Relaxed structures: Ta2WMo2C5

In Ta2WMo2C5, every Mo atom was replaced by Ti, V or Nb. Each began in the structure of Ta2WMo2C5, and the atoms and the lattice relaxed within its symmetry.

Ta2WMo2C5 (P3m1), relaxed in r2SCAN (our DFT code):
{"group": "P3m1", "cell": {"a": 2.96, "c": 14.228}, "sites": [["C", "1b", "1/3", "2/3", 0.0928], ["C", "1b", "1/3", "2/3", 0.3003], ["C", "1b", "1/3", "2/3", 0.5075], ["C", "1b", "1/3", "2/3", 0.7019], ["C", "1b", "1/3", "2/3", 0.8977], ["Mo", "1a", 0, 0, 0.6022], ["Mo", "1a", 0, 0, 0.7995], ["Ta", "1a", 0, 0, 0.1993], ["Ta", "1a", 0, 0, 0.4013], ["W", "1a", 0, 0, 0.9976]]}

Ta2WMo2C5 (P3m1), relaxed in optPBE-vdW (VASP):
{"group": "P3m1", "cell": {"a": 2.979, "c": 14.345}, "sites": [["C", "1b", "1/3", "2/3", 0.0928], ["C", "1b", "1/3", "2/3", 0.3003], ["C", "1b", "1/3", "2/3", 0.5076], ["C", "1b", "1/3", "2/3", 0.7018], ["C", "1b", "1/3", "2/3", 0.8975], ["Mo", "1a", 0, 0, 0.6024], ["Mo", "1a", 0, 0, 0.7994], ["Ta", "1a", 0, 0, 0.1992], ["Ta", "1a", 0, 0, 0.4015], ["W", "1a", 0, 0, 0.9974]]}

Ta2WTi2C5 (P3m1), relaxed in PBEsol (our DFT code):
{"group": "P3m1", "cell": {"a": 2.986, "c": 13.955}, "sites": [["C", "1b", "1/3", "2/3", 0.0932], ["C", "1b", "1/3", "2/3", 0.3007], ["C", "1b", "1/3", "2/3", 0.505], ["C", "1b", "1/3", "2/3", 0.7019], ["C", "1b", "1/3", "2/3", 0.9005], ["Ta", "1a", 0, 0, 0.1992], ["Ta", "1a", 0, 0, 0.4053], ["Ti", "1a", 0, 0, 0.6036], ["Ti", "1a", 0, 0, 0.796], ["W", "1a", 0, 0, 0.9946]]}

Ta2WTi2C5 (P3m1), relaxed in optPBE-vdW (VASP):
{"group": "P3m1", "cell": {"a": 3.026, "c": 14.11}, "sites": [["C", "1b", "1/3", "2/3", 0.0933], ["C", "1b", "1/3", "2/3", 0.3007], ["C", "1b", "1/3", "2/3", 0.5052], ["C", "1b", "1/3", "2/3", 0.7021], ["C", "1b", "1/3", "2/3", 0.9004], ["Ta", "1a", 0, 0, 0.1992], ["Ta", "1a", 0, 0, 0.4053], ["Ti", "1a", 0, 0, 0.6034], ["Ti", "1a", 0, 0, 0.796], ["W", "1a", 0, 0, 0.9945]]}

Ta2WV2C5 (P3m1), relaxed in PBEsol (our DFT code):
{"group": "P3m1", "cell": {"a": 2.925, "c": 13.809}, "sites": [["C", "1b", "1/3", "2/3", 0.0904], ["C", "1b", "1/3", "2/3", 0.3029], ["C", "1b", "1/3", "2/3", 0.5146], ["C", "1b", "1/3", "2/3", 0.7017], ["C", "1b", "1/3", "2/3", 0.8912], ["Ta", "1a", 0, 0, 0.1991], ["Ta", "1a", 0, 0, 0.4079], ["V", "1a", 0, 0, 0.6068], ["V", "1a", 0, 0, 0.7941], ["W", "1a", 0, 0, 0.9912]]}

Ta2WV2C5 (P3m1), relaxed in optPBE-vdW (VASP):
{"group": "P3m1", "cell": {"a": 2.965, "c": 13.965}, "sites": [["C", "1b", "1/3", "2/3", 0.0905], ["C", "1b", "1/3", "2/3", 0.3029], ["C", "1b", "1/3", "2/3", 0.5146], ["C", "1b", "1/3", "2/3", 0.7019], ["C", "1b", "1/3", "2/3", 0.8914], ["Ta", "1a", 0, 0, 0.1991], ["Ta", "1a", 0, 0, 0.4078], ["V", "1a", 0, 0, 0.6068], ["V", "1a", 0, 0, 0.794], ["W", "1a", 0, 0, 0.9912]]}

Ta2WNb2C5 (P3m1), relaxed in PBEsol (our DFT code):
{"group": "P3m1", "cell": {"a": 2.995, "c": 14.279}, "sites": [["C", "1b", "1/3", "2/3", 0.0952], ["C", "1b", "1/3", "2/3", 0.2985], ["C", "1b", "1/3", "2/3", 0.4994], ["C", "1b", "1/3", "2/3", 0.7015], ["C", "1b", "1/3", "2/3", 0.9055], ["Nb", "1a", 0, 0, 0.6003], ["Nb", "1a", 0, 0, 0.8007], ["Ta", "1a", 0, 0, 0.1992], ["Ta", "1a", 0, 0, 0.3998], ["W", "1a", 0, 0, 0]]}

Ta2WNb2C5 (P3m1), relaxed in optPBE-vdW (VASP):
{"group": "P3m1", "cell": {"a": 3.033, "c": 14.434}, "sites": [["C", "1b", "1/3", "2/3", 0.0951], ["C", "1b", "1/3", "2/3", 0.2986], ["C", "1b", "1/3", "2/3", 0.4996], ["C", "1b", "1/3", "2/3", 0.7015], ["C", "1b", "1/3", "2/3", 0.9053], ["Nb", "1a", 0, 0, 0.6004], ["Nb", "1a", 0, 0, 0.8005], ["Ta", "1a", 0, 0, 0.1993], ["Ta", "1a", 0, 0, 0.4], ["W", "1a", 0, 0, 0.9998]]}

Ta2WTi2C5 (P3m1), held on the lattice of Ta2WMo2C5, relaxed in r2SCAN (our DFT code):
{"group": "P3m1", "cell": {"a": 2.96, "c": 14.228}, "sites": [["C", "1b", "1/3", "2/3", 0.0932], ["C", "1b", "1/3", "2/3", 0.3006], ["C", "1b", "1/3", "2/3", 0.5055], ["C", "1b", "1/3", "2/3", 0.7024], ["C", "1b", "1/3", "2/3", 0.9005], ["Ta", "1a", 0, 0, 0.1993], ["Ta", "1a", 0, 0, 0.4046], ["Ti", "1a", 0, 0, 0.6028], ["Ti", "1a", 0, 0, 0.7963], ["W", "1a", 0, 0, 0.9949]]}

Ta2WTi2C5 (P3m1), held on the lattice of Ta2WMo2C5, relaxed in PBEsol (our DFT code):
{"group": "P3m1", "cell": {"a": 2.941, "c": 14.183}, "sites": [["C", "1b", "1/3", "2/3", 0.0933], ["C", "1b", "1/3", "2/3", 0.3007], ["C", "1b", "1/3", "2/3", 0.5051], ["C", "1b", "1/3", "2/3", 0.7019], ["C", "1b", "1/3", "2/3", 0.9003], ["Ta", "1a", 0, 0, 0.1991], ["Ta", "1a", 0, 0, 0.4048], ["Ti", "1a", 0, 0, 0.6036], ["Ti", "1a", 0, 0, 0.7963], ["W", "1a", 0, 0, 0.9948]]}

Ta2WTi2C5 (P3m1), held on the lattice of Ta2WMo2C5, relaxed in optPBE-vdW (VASP):
{"group": "P3m1", "cell": {"a": 2.979, "c": 14.345}, "sites": [["C", "1b", "1/3", "2/3", 0.0932], ["C", "1b", "1/3", "2/3", 0.3006], ["C", "1b", "1/3", "2/3", 0.5055], ["C", "1b", "1/3", "2/3", 0.7022], ["C", "1b", "1/3", "2/3", 0.9002], ["Ta", "1a", 0, 0, 0.1992], ["Ta", "1a", 0, 0, 0.4048], ["Ti", "1a", 0, 0, 0.6032], ["Ti", "1a", 0, 0, 0.7962], ["W", "1a", 0, 0, 0.9947]]}
